Triclinic Pd4AsP3Br4 from first principles

This crystal was built from PdPBr (P212121; itself made from PdSe2 by substitution) by replacing 25% of the P by As in an ordered pattern.

Structure relaxed by PBE in the program VASP. Also run on that structure: LAK (VASP).

Computing times, on virtual CPUs of a shared server
Method | k-points | One run
PBE (VASP) | 5×5×5 | 3.9 min on 4 CPUs
LAK (VASP) | 5×5×5 | 5.1 min on 8 CPUs
One run is the wall time to compute the 12-atom cell from scratch, at fixed geometry with those k-points, plus any analysis of its bands, orbitals and charges, which differs between methods.

The formation energy's elemental references include the Br2 molecule and orthorhombic P.

Triclinic, P1 (No. 1), with a = 5.813 Å, b = 6.787 Å, c = 6.792 Å, α = 90.6°, β = 90.1°, γ = 90.2°
As (0.635, 0.878, 0.935)
P (0.128, 0.612, 0.058), (0.368, 0.389, 0.552), (0.874, 0.121, 0.440)
Br (0.136, 0.932, 0.624), (0.633, 0.588, 0.382), (0.863, 0.413, 0.881), (0.361, 0.086, 0.121)
Pd (0.542, 0.095, 0.626), (0.042, 0.421, 0.358), (0.450, 0.560, 0.868), (0.967, 0.906, 0.156)

Property | Method and value
Band gap (eV) | PBE gives 0.08, LAK gives 0.19
Formation energy (eV/atom) | PBE gives −0.185
Volume per atom (Å³) | PBE gives 22.33

The machine-learned potential PET-MAD-S 1.6 has no result, as it relaxes the crystal to another structure.